Relaxed structures: Sc4IrCu2In

Films of Sc4IrCu2In with (11-20) faces were cut to different thicknesses. Each has the bulk's composition, and bare surfaces. Indices refer to the conventional cell of the ordered crystal (R-3m). The in-plane lattice was held at the bulk's, and all atoms relaxed.

Sc4IrCu2In (R-3m), relaxed in PBEsol:
{"group": "R-3m", "cell": {"a": 4.644, "c": 22.847}, "sites": [["Cu", "6c", 0, 0, 0.243], ["In", "3b", 0, 0, 0.5], ["Ir", "3a", 0, 0, 0], ["Sc", "6c", 0, 0, 0.116], ["Sc", "6c", 0, 0, 0.3682]]}

The (11-20) surface of Sc4IrCu2In (R-3m), 4.6 Å film, relaxed in r2SCAN:
16
Lattice="8.1417 -0.0019 0 -2.6955 7.6561 0 0 0 15.3222" pbc="T T F"
Sc 4.306 3.208 6.268
Sc 1.14 4.446 6.268
Sc 6.876 1.187 6.416
Sc -1.429 6.467 6.416
In 4.071 -0.001 6.488
Cu 1.646 1.766 6.838
Cu 3.8 5.888 6.838
Ir -1.348 3.828 6.985
Ir 0 0 8.337
Cu 5.148 2.06 8.484
Cu 0.299 5.594 8.484
In 2.723 3.827 8.835
Sc -0.082 2.639 8.906
Sc 5.528 5.015 8.906
Sc 2.488 0.618 9.055
Sc 2.959 7.036 9.055

The (11-20) surface of Sc4IrCu2In (R-3m), 4.6 Å film, relaxed in PBEsol:
16
Lattice="8.074 0 0 -2.6713 7.5875 0 0 0 15.3222" pbc="T T F"
Sc 4.273 3.193 6.255
Sc 1.129 4.395 6.255
Sc 6.817 1.171 6.422
Sc -1.415 6.416 6.422
In 4.037 0 6.531
Cu 1.64 1.745 6.863
Cu 3.763 5.842 6.863
Ir -1.336 3.794 6.975
Ir 0 0 8.347
Cu 5.098 2.049 8.459
Cu 0.304 5.539 8.459
In 2.701 3.794 8.791
Sc -0.079 2.622 8.9
Sc 5.482 4.965 8.9
Sc 2.465 0.601 9.068
Sc 2.938 6.987 9.068

The (11-20) surface of Sc4IrCu2In (R-3m), 7.0 Å film, relaxed in r2SCAN:
24
Lattice="8.1417 -0.0019 0 -2.6955 7.6561 0 0 0 17.6443" pbc="T T F"
In 4.071 -0.001 6.183
Sc 4.269 3.029 6.366
Sc 1.178 4.626 6.366
Sc 6.895 1.126 6.54
Sc -1.449 6.528 6.54
Cu 1.504 1.848 6.738
Cu 3.942 5.807 6.738
Ir -1.348 3.828 6.775
Ir 0 0 8.822
Sc 2.639 0.778 8.822
Cu 5.266 1.995 8.822
Sc -0.068 2.815 8.822
In 2.723 3.827 8.822
Sc 5.515 4.839 8.822
Cu 0.18 5.659 8.822
Sc 2.807 6.877 8.822
Cu 1.504 1.848 10.906
Ir -1.348 3.828 10.87
Cu 3.942 5.807 10.906
Sc 6.895 1.126 11.104
Sc -1.449 6.528 11.104
Sc 4.269 3.029 11.279
Sc 1.178 4.626 11.279
In 4.071 -0.001 11.462

The (11-20) surface of Sc4IrCu2In (R-3m), 7.0 Å film, relaxed in PBEsol:
24
Lattice="8.074 0 0 -2.6713 7.5875 0 0 0 17.6443" pbc="T T F"
In 4.037 0 6.216
Sc 4.234 3.004 6.389
Sc 1.168 4.583 6.389
Sc 6.842 1.115 6.549
Sc -1.44 6.473 6.549
Cu 1.501 1.825 6.752
Ir -1.336 3.794 6.793
Cu 3.902 5.762 6.752
Ir 0 0 8.822
Sc 2.621 0.768 8.822
Cu 5.23 1.986 8.822
Sc -0.059 2.782 8.822
In 2.701 3.794 8.822
Sc 5.462 4.806 8.822
Cu 0.173 5.601 8.822
Sc 2.781 6.82 8.822
Cu 1.501 1.825 10.892
Ir -1.336 3.794 10.851
Cu 3.902 5.762 10.892
Sc 6.842 1.115 11.095
Sc -1.44 6.473 11.095
Sc 4.234 3.004 11.256
Sc 1.168 4.583 11.256
In 4.037 0 11.429

The (11-20) surface of Sc4IrCu2In (R-3m), 9.3 Å film, relaxed in r2SCAN:
32
Lattice="8.1417 -0.0019 0 -2.6955 7.6561 0 0 0 19.9665" pbc="T T F"
In 4.071 -0.001 6.297
Sc 4.309 3.065 6.252
Sc 1.138 4.589 6.252
Sc 6.916 1.145 6.483
Sc -1.47 6.509 6.483
Cu 1.501 1.862 6.745
Cu 3.945 5.792 6.745
Ir -1.348 3.828 6.82
Ir 0 0 8.631
Cu 5.234 1.953 8.604
In 2.723 3.827 8.624
Cu 0.212 5.701 8.604
Sc 2.586 0.832 8.873
Sc -0.106 2.814 8.895
Sc 5.553 4.84 8.895
Sc 2.86 6.823 8.873
Sc 6.9 1.012 11.072
Sc 4.208 2.995 11.093
Sc 1.238 4.66 11.093
Sc -1.454 6.642 11.072
In 4.071 -0.001 11.343
Ir -1.348 3.828 11.336
Cu 1.56 1.873 11.363
Cu 3.886 5.781 11.363
Ir 0 0 13.146
Cu 5.293 1.964 13.221
Cu 0.154 5.69 13.221
Sc -0.122 2.681 13.484
Sc 5.569 4.974 13.484
Sc 2.485 0.761 13.714
In 2.723 3.827 13.669
Sc 2.961 6.893 13.714

The (11-20) surface of Sc4IrCu2In (R-3m), 9.3 Å film, relaxed in PBEsol:
32
Lattice="8.074 0 0 -2.6713 7.5875 0 0 0 19.9665" pbc="T T F"
Sc 4.272 3.045 6.267
Sc 1.13 4.543 6.267
In 4.037 0 6.362
Sc 6.863 1.13 6.501
Sc -1.461 6.458 6.501
Cu 1.497 1.839 6.776
Ir -1.336 3.794 6.842
Cu 3.906 5.749 6.776
Ir 0 0 8.643
Cu 5.189 1.94 8.594
In 2.701 3.794 8.619
Cu 0.213 5.647 8.594
Sc 2.567 0.822 8.898
Sc -0.1 2.785 8.903
Sc 5.502 4.803 8.903
Sc 2.836 6.765 8.898
Sc 6.838 1.009 11.064
Sc 4.171 2.971 11.068
Sc 1.231 4.616 11.068
Sc -1.435 6.578 11.064
In 4.037 0 11.348
Ir -1.336 3.794 11.323
Cu 1.549 1.853 11.373
Cu 3.854 5.734 11.373
Ir 0 0 13.125
Cu 5.242 1.955 13.19
Cu 0.161 5.632 13.19
Sc -0.125 2.664 13.465
Sc 5.528 4.923 13.465
In 2.701 3.794 13.604
Sc 2.466 0.749 13.699
Sc 2.937 6.839 13.699

The (11-20) surface of Sc4IrCu2In (R-3m), 11.6 Å film, relaxed in r2SCAN:
40
Lattice="8.1417 -0.0019 0 -2.6955 7.6561 0 0 0 22.2887" pbc="T T F"
In 4.071 -0.001 6.202
Sc 4.297 3.04 6.316
Sc 1.149 4.615 6.316
Sc 6.921 1.145 6.491
Sc -1.475 6.509 6.491
Cu 1.464 1.888 6.711
Cu 3.982 5.766 6.711
Ir -1.348 3.828 6.814
Ir 0 0 8.724
Cu 5.259 1.945 8.699
In 2.723 3.827 8.717
Cu 0.188 5.709 8.699
Sc 2.576 0.819 8.772
Sc 2.871 6.835 8.772
Sc -0.107 2.803 8.885
Sc 5.554 4.851 8.885
In 4.071 -0.001 11.144
Sc 6.925 0.979 11.144
Cu 1.542 1.897 11.144
Sc 4.241 2.938 11.144
Ir -1.348 3.828 11.144
Sc 1.205 4.716 11.144
Cu 3.904 5.757 11.144
Sc -1.479 6.675 11.144
Sc -0.107 2.803 13.404
Sc 5.554 4.851 13.404
Sc 2.576 0.819 13.516
Sc 2.871 6.835 13.516
Ir 0 0 13.564
Cu 5.259 1.945 13.59
In 2.723 3.827 13.571
Cu 0.188 5.709 13.59
Ir -1.348 3.828 15.475
Cu 1.464 1.888 15.578
Cu 3.982 5.766 15.578
Sc 6.921 1.145 15.797
Sc -1.475 6.509 15.797
Sc 4.297 3.04 15.973
Sc 1.149 4.615 15.973
In 4.071 -0.001 16.086

The (11-20) surface of Sc4IrCu2In (R-3m), 11.6 Å film, relaxed in PBEsol:
40
Lattice="8.074 0 0 -2.6713 7.5875 0 0 0 22.2887" pbc="T T F"
In 4.037 0 6.271
Sc 4.257 3.016 6.351
Sc 1.145 4.572 6.351
Sc 6.868 1.131 6.526
Sc -1.465 6.457 6.526
Cu 1.46 1.867 6.746
Cu 3.942 5.72 6.746
Ir -1.336 3.794 6.844
Ir 0 0 8.746
Cu 5.211 1.93 8.707
In 2.701 3.794 8.738
Cu 0.191 5.657 8.707
Sc 2.556 0.814 8.799
Sc 2.847 6.774 8.799
Sc -0.099 2.78 8.903
Sc 5.502 4.807 8.903
In 4.037 0 11.144
Sc 6.863 0.975 11.144
Cu 1.537 1.888 11.144
Sc 4.204 2.913 11.144
Ir -1.336 3.794 11.144
Sc 1.199 4.674 11.144
Cu 3.866 5.699 11.144
Sc -1.461 6.612 11.144
Sc -0.099 2.78 13.386
Sc 5.502 4.807 13.386
Ir 0 0 13.542
Sc 2.556 0.814 13.49
Sc 2.847 6.774 13.49
Cu 5.211 1.93 13.582
In 2.701 3.794 13.551
Cu 0.191 5.657 13.582
Ir -1.336 3.794 15.445
Cu 1.46 1.867 15.543
Cu 3.942 5.72 15.543
Sc 6.868 1.131 15.763
Sc -1.465 6.457 15.763
Sc 4.257 3.016 15.937
Sc 1.145 4.572 15.937
In 4.037 0 16.018
